Relaxed structures: Ga3BN2As2

One point defect at a time was put into Ga3BN2As2: Ga vacancy (site 2 of 3); Ga vacancy (site 3 of 3); As vacancy (next to 2 B and 2 Ga). The perfect cell has 32 atoms. Its lattice was held, and the atoms relaxed.

Ga3BN2As2 (Cm), relaxed in r2SCAN+D3(BJ):
{"group": "Cm", "cell": {"a": 12.737, "b": 3.434, "c": 5.94, "beta": 117.41}, "sites": [["As", "2a", 0.0703, 0, 0.7392], ["As", "2a", 0.3084, 0.5, 0.1057], ["B", "2a", 0.2552, 0, 0.8771], ["Ga", "2a", 0.0158, 0, 0.3098], ["Ga", "2a", 0.2453, 0.5, 0.4453], ["Ga", "2a", 0.4833, 0, 0.8614], ["N", "2a", 0.0719, 0.5, 0.2387], ["N", "2a", 0.2998, 0, 0.6727]]}

A neutral Ga vacancy (site 2 of 3) in Ga3BN2As2 (Cm), 32-atom cell, relaxed in r2SCAN (doubtful: the result may have an error that comes from the set-up or the analysis):
31
Lattice="0 -6.8975 0 2.7754 -3.4488 -5.2767 9.9998 3.4488 5.3776" pbc="T T T"
Ga 2.675 -8.59 -4.611
Ga 2.675 -5.205 -4.611
N 4.387 -8.358 -3.797
N 4.387 -5.437 -3.797
Ga 4.471 -6.898 -2.444
Ga 6.886 -5.093 -1.472
Ga 6.886 -1.805 -1.472
N 6.076 -6.898 -1.182
N 6.171 -3.449 -0.854
As 3.058 -3.449 -0.752
As 2.79 -6.898 -0.579
As 9.095 -5.171 -0.485
As 9.095 -1.726 -0.485
B 2.763 -5.124 0.622
B 2.763 -1.774 0.622
B 9.143 0 0.737
B 9.128 -3.449 0.767
Ga 6.176 0 0.788
Ga 6.23 -3.449 1.022
As 11.104 -3.449 1.428
As 11.155 0 1.411
As 4.658 -5.197 1.53
As 4.658 -1.701 1.53
N 8.015 0 1.804
N 8.059 -3.449 1.896
Ga 8.134 -1.701 3.048
Ga 8.134 1.701 3.048
Ga 10.692 -3.449 3.725
Ga 10.838 0 3.745
N 9.804 -1.697 4.07
N 9.804 1.697 4.07

A neutral Ga vacancy (site 2 of 3) in Ga3BN2As2 (Cm), 32-atom cell, relaxed in PBEsol (doubtful: the result may have an error that comes from the set-up or the analysis):
31
Lattice="0 -6.8488 0 2.7915 -3.4244 -5.2792 10.0071 3.4244 5.3535" pbc="T T T"
Ga 2.701 -8.535 -4.614
Ga 2.701 -5.162 -4.614
N 4.403 -8.305 -3.797
N 4.403 -5.392 -3.797
Ga 4.471 -6.849 -2.451
Ga 0.867 -3.424 -1.616
Ga 6.893 -5.056 -1.482
Ga 6.893 -1.793 -1.482
N 6.082 -6.849 -1.19
N 6.161 -3.424 -0.856
As 3.119 -3.424 -0.79
As 2.81 -6.849 -0.573
As 9.113 -5.133 -0.505
As 9.113 -1.716 -0.505
B 2.752 -5.055 0.598
B 2.752 -1.794 0.598
B 9.136 -3.424 0.748
B 9.153 0 0.717
Ga 6.2 0 0.778
Ga 6.252 -3.424 1.022
As 11.11 -3.424 1.396
As 11.149 0 1.388
As 4.644 -5.161 1.515
As 4.644 -1.688 1.515
N 8.029 0 1.783
N 8.079 -3.424 1.878
Ga 8.148 -1.687 3.03
Ga 8.148 1.687 3.03
Ga 10.713 -3.424 3.705
N 9.818 -1.684 4.049
N 9.818 1.684 4.049

A neutral Ga vacancy (site 2 of 3) in Ga3BN2As2 (Cm), 32-atom cell, relaxed in r2SCAN+D3(BJ) (doubtful: the result may have an error that comes from the set-up or the analysis):
31
Lattice="0 -6.8671 0 2.7712 -3.4336 -5.2536 9.9653 3.4336 5.3439" pbc="T T T"
Ga 2.675 -8.556 -4.585
Ga 2.675 -5.179 -4.585
N 4.379 -8.326 -3.773
N 4.379 -5.408 -3.773
Ga 4.456 -6.867 -2.431
Ga 6.859 -5.07 -1.473
Ga 6.859 -1.797 -1.473
N 6.057 -6.867 -1.177
N 6.142 -3.434 -0.858
As 3.065 -3.434 -0.769
As 2.785 -6.867 -0.578
As 9.066 -5.148 -0.496
As 9.066 -1.719 -0.496
B 2.753 -5.094 0.612
B 2.753 -1.773 0.612
B 9.115 0 0.722
B 9.1 -3.434 0.753
Ga 6.163 0 0.786
Ga 6.214 -3.434 1.016
As 11.069 -3.434 1.41
As 11.116 0 1.396
As 4.643 -5.173 1.517
As 4.643 -1.694 1.517
N 7.988 0 1.791
N 8.035 -3.434 1.882
Ga 8.106 -1.693 3.027
Ga 8.106 1.693 3.027
Ga 10.656 -3.434 3.7
Ga 10.805 0 3.724
N 9.771 -1.689 4.045
N 9.771 1.689 4.045

A neutral Ga vacancy (site 3 of 3) in Ga3BN2As2 (Cm), 32-atom cell, relaxed in r2SCAN (doubtful: the result may have an error that comes from the set-up or the analysis):
31
Lattice="0 -6.8975 0 2.7754 -3.4488 -5.2767 9.9998 3.4488 5.3776" pbc="T T T"
Ga 2.567 -5.173 -4.544
N 4.364 -5.173 -3.448
N 4.589 -8.622 -3.223
Ga 4.462 -6.935 -2.227
Ga 4.462 -3.411 -2.227
Ga 7.047 -5.173 -1.602
Ga 7.065 -1.724 -1.559
N 6.165 -6.886 -1.183
N 6.165 -3.461 -1.183
As 9.172 -5.173 -0.611
As 2.665 -6.862 -0.449
As 2.665 -3.484 -0.449
As 9.207 -1.724 -0.444
B 9.221 -3.515 0.712
B 2.667 -1.724 0.73
B 9.221 0.066 0.712
Ga 6.269 -3.48 0.765
Ga 6.269 0.031 0.765
B 2.649 -5.173 0.861
As 4.759 -5.173 1.428
As 11.199 -3.84 1.426
As 4.713 -1.724 1.38
As 11.199 0.392 1.426
N 8.037 -3.504 1.722
N 8.037 0.055 1.722
Ga 8.124 -1.724 2.826
Ga 8.099 1.724 2.989
N 9.787 -1.724 3.638
Ga 10.616 -3.427 3.723
Ga 10.616 -0.021 3.723
N 9.71 1.724 4.141

A neutral Ga vacancy (site 3 of 3) in Ga3BN2As2 (Cm), 32-atom cell, relaxed in PBEsol (doubtful: the result may have an error that comes from the set-up or the analysis):
31
Lattice="0 -6.8488 0 2.7915 -3.4244 -5.2792 10.0071 3.4244 5.3535" pbc="T T T"
Ga 2.573 -5.137 -4.542
N 4.381 -5.137 -3.455
N 4.598 -8.561 -3.239
Ga 4.469 -6.88 -2.239
Ga 4.469 -3.393 -2.239
Ga 7.069 -5.137 -1.614
Ga 7.082 -1.712 -1.57
N 6.172 -6.837 -1.197
N 6.172 -3.437 -1.197
As 9.199 -5.137 -0.624
As 9.23 -1.712 -0.461
As 2.676 -6.815 -0.45
As 2.676 -3.459 -0.45
Ga 6.292 -3.46 0.748
B 9.243 -3.486 0.696
B 2.668 -1.712 0.729
Ga 6.292 0.036 0.748
B 9.243 0.062 0.696
B 2.643 -5.137 0.85
As 4.745 -5.137 1.411
As 11.216 -3.815 1.401
As 4.711 -1.712 1.363
As 11.216 0.391 1.401
N 8.058 -3.478 1.7
N 8.058 0.054 1.7
Ga 8.13 -1.712 2.803
Ga 8.107 1.712 2.965
N 9.787 -1.712 3.636
Ga 10.629 -3.406 3.703
Ga 10.629 -0.018 3.703
N 9.716 1.712 4.118

A neutral Ga vacancy (site 3 of 3) in Ga3BN2As2 (Cm), 32-atom cell, relaxed in r2SCAN+D3(BJ) (doubtful: the result may have an error that comes from the set-up or the analysis):
31
Lattice="0 -6.8671 0 2.7712 -3.4336 -5.2536 9.9653 3.4336 5.3439" pbc="T T T"
Ga 2.566 -5.15 -4.52
N 4.353 -5.15 -3.434
N 4.566 -8.584 -3.218
Ga 4.444 -6.903 -2.223
Ga 4.444 -3.398 -2.223
Ga 7.024 -5.15 -1.6
Ga 7.043 -1.717 -1.554
N 6.143 -6.856 -1.182
N 6.143 -3.445 -1.182
As 9.145 -5.15 -0.618
As 2.659 -6.832 -0.452
As 2.659 -3.469 -0.452
As 9.182 -1.717 -0.45
B 9.198 -3.5 0.701
B 2.663 -1.717 0.722
B 9.198 0.066 0.701
B 2.638 -5.15 0.85
Ga 6.251 -3.465 0.76
Ga 6.251 0.032 0.76
As 4.74 -5.15 1.418
As 11.174 -3.826 1.409
As 4.7 -1.717 1.369
As 11.174 0.392 1.409
N 8.014 -3.49 1.71
N 8.014 0.056 1.71
Ga 8.093 -1.717 2.808
Ga 8.07 1.717 2.968
N 9.751 -1.717 3.624
Ga 10.58 -3.413 3.697
Ga 10.58 -0.02 3.697
N 9.677 1.717 4.114

A neutral As vacancy (next to 2 B and 2 Ga) in Ga3BN2As2 (Cm), 32-atom cell, relaxed in r2SCAN:
31
Lattice="0 -6.8975 0 2.7754 -3.4488 -5.2767 9.9998 3.4488 5.3776" pbc="T T T"
Ga 2.714 -8.563 -4.689
Ga 2.714 -5.232 -4.689
N 4.467 -8.355 -3.903
N 4.467 -5.44 -3.903
Ga 4.543 -6.898 -2.557
Ga 0.998 -3.449 -1.763
Ga 6.844 -5.08 -1.488
Ga 6.844 -1.817 -1.488
N 6.08 -6.898 -1.23
N 5.876 -3.449 -0.893
As 2.848 -6.898 -0.692
Ga 3.693 -3.449 -0.736
As 9.092 -5.156 -0.542
As 9.092 -1.742 -0.542
B 2.832 -5.236 0.581
B 2.832 -1.662 0.581
B 9.171 -3.449 0.704
B 9.169 0 0.673
Ga 6.193 0 0.758
Ga 6.235 -3.449 1.059
As 11.263 0 1.287
As 11.16 -3.449 1.361
As 4.701 -5.215 1.52
As 4.701 -1.682 1.52
N 8.095 -3.449 1.842
N 8.064 0 1.755
Ga 8.199 -1.678 2.997
Ga 8.199 1.678 2.997
Ga 10.744 -3.449 3.647
N 9.912 -1.657 3.992
N 9.912 1.657 3.992

A neutral As vacancy (next to 2 B and 2 Ga) in Ga3BN2As2 (Cm), 32-atom cell, relaxed in PBEsol:
31
Lattice="0 -6.8488 0 2.7915 -3.4244 -5.2792 10.0071 3.4244 5.3535" pbc="T T T"
Ga 2.745 -8.506 -4.705
Ga 2.745 -5.192 -4.705
N 4.488 -8.304 -3.915
N 4.488 -5.394 -3.915
Ga 4.551 -6.849 -2.568
Ga 1.041 -3.424 -1.748
Ga 6.845 -5.037 -1.487
Ga 6.845 -1.812 -1.487
N 6.084 -6.849 -1.242
N 5.863 -3.424 -0.889
As 2.869 -6.849 -0.699
Ga 3.685 -3.424 -0.708
As 9.11 -5.118 -0.565
As 9.11 -1.73 -0.565
B 2.846 -5.187 0.564
B 2.846 -1.662 0.564
B 9.178 -3.424 0.684
Ga 6.224 0 0.744
B 9.181 0 0.651
Ga 6.245 -3.424 1.06
As 11.167 -3.424 1.329
As 11.253 0 1.255
As 4.695 -5.191 1.521
As 4.695 -1.657 1.521
N 8.078 0 1.727
N 8.112 -3.424 1.818
Ga 8.211 -1.667 2.973
Ga 8.211 1.667 2.973
Ga 10.76 -3.424 3.626
N 9.925 -1.645 3.961
N 9.925 1.645 3.961

A neutral As vacancy (next to 2 B and 2 Ga) in Ga3BN2As2 (Cm), 32-atom cell, relaxed in r2SCAN+D3(BJ):
31
Lattice="0 -6.8671 0 2.7712 -3.4336 -5.2536 9.9653 3.4336 5.3439" pbc="T T T"
Ga 2.713 -8.529 -4.666
Ga 2.713 -5.205 -4.666
N 4.459 -8.326 -3.882
N 4.459 -5.409 -3.882
Ga 4.528 -6.867 -2.545
Ga 1.014 -3.434 -1.747
Ga 6.817 -5.055 -1.487
Ga 6.817 -1.812 -1.487
N 6.061 -6.867 -1.225
N 5.842 -3.434 -0.898
As 2.843 -6.867 -0.694
Ga 3.675 -3.434 -0.744
As 9.063 -5.132 -0.553
As 9.063 -1.735 -0.553
B 2.827 -5.211 0.572
B 2.827 -1.656 0.572
B 9.144 -3.434 0.69
B 9.143 0 0.658
Ga 6.183 0 0.755
Ga 6.216 -3.434 1.052
As 11.126 -3.434 1.344
As 11.221 0 1.272
As 4.686 -5.194 1.51
As 4.686 -1.673 1.51
N 8.038 0 1.739
N 8.07 -3.434 1.829
Ga 8.171 -1.669 2.976
Ga 8.171 1.669 2.976
Ga 10.707 -3.434 3.622
N 9.88 -1.647 3.965
N 9.88 1.647 3.965
